Relaxed structures: Hf2SSe2Te

One point defect at a time was put into strained Hf2SSe2Te: Te-on-S antisite; Te vacancy; Hf interstitial. The perfect cell has 24 atoms. Its lattice was held, and the atoms relaxed.

Hf2SSe2Te (P3m1), under +1.2% of biaxial strain in the (0001) plane (on the ordered crystal's own axes), relaxed in PBE+D3(BJ) (VASP):
{"group": "P3m1", "cell": {"a": 3.755, "c": 12.281}, "sites": [["Hf", "1b", "1/3", "2/3", 0.5132], ["Hf", "1b", "1/3", "2/3", 0.9833], ["S", "1a", 0, 0, 0.6235], ["Se", "1c", "2/3", "1/3", 0.3833], ["Se", "1c", "2/3", "1/3", 0.8595], ["Te", "1a", 0, 0, 0.1374]]}

A neutral Te-on-S antisite in Hf2SSe2Te (P3m1), under +1.2% of biaxial strain in the (0001) plane (on the ordered crystal's own axes), 24-atom cell, relaxed in PBE+D3(BJ) (VASP):
{"group": "P3m1", "cell": {"a": 7.51, "c": 12.281}, "sites": [["Hf", "1c", "2/3", "1/3", 0.0117], ["Hf", "1c", "2/3", "1/3", 0.4907], ["Hf", "3d", 0.167, 0.3341, 0.0131], ["Hf", "3d", 0.1706, 0.3411, 0.4957], ["S", "3d", 0.0002, 0.5001, 0.3824], ["Se", "1b", "1/3", "2/3", 0.1381], ["Se", "1b", "1/3", "2/3", 0.6267], ["Se", "3d", 0.3326, 0.1663, 0.6216], ["Se", "3d", 0.3353, 0.1676, 0.1359], ["Te", "1a", 0, 0, 0.3488], ["Te", "1a", 0, 0, 0.8603], ["Te", "3d", 0.0005, 0.5002, 0.8592]]}

A neutral Te vacancy in Hf2SSe2Te (P3m1), under +1.2% of biaxial strain in the (0001) plane (on the ordered crystal's own axes), 24-atom cell, relaxed in PBE+D3(BJ) (VASP):
{"group": "P3m1", "cell": {"a": 7.51, "c": 12.281}, "sites": [["Hf", "1c", "2/3", "1/3", 0.0146], ["Hf", "1c", "2/3", "1/3", 0.4888], ["Hf", "3d", 0.1665, 0.333, 0.0172], ["Hf", "3d", 0.1666, 0.3331, 0.4872], ["S", "1a", 0, 0, 0.3763], ["S", "3d", 0.5004, 0.0009, 0.3771], ["Se", "1b", "1/3", "2/3", 0.1377], ["Se", "1b", "1/3", "2/3", 0.6168], ["Se", "3d", 0.3319, 0.166, 0.6178], ["Se", "3d", 0.3326, 0.1663, 0.1395], ["Te", "3d", 0.0022, 0.5011, 0.8624]]}

A neutral Hf interstitial in Hf2SSe2Te (P3m1), under +1.2% of biaxial strain in the (0001) plane (on the ordered crystal's own axes), 24-atom cell, relaxed in PBE+D3(BJ) (VASP):
{"group": "P3m1", "cell": {"a": 7.51, "c": 12.281}, "sites": [["Hf", "1a", 0, 0, 0.0202], ["Hf", "1a", 0, 0, 0.2713], ["Hf", "1a", 0, 0, 0.5133], ["Hf", "3d", 0.0082, 0.5041, 0.5014], ["Hf", "3d", 0.5046, 0.0092, 0.0205], ["S", "1b", "1/3", "2/3", 0.3857], ["S", "3d", 0.3298, 0.1649, 0.3867], ["Se", "1c", "2/3", "1/3", 0.151], ["Se", "1c", "2/3", "1/3", 0.6237], ["Se", "3d", 0.1701, 0.3403, 0.634], ["Se", "3d", 0.1706, 0.3411, 0.1507], ["Te", "1b", "1/3", "2/3", 0.8754], ["Te", "3d", 0.3332, 0.1666, 0.8687]]}
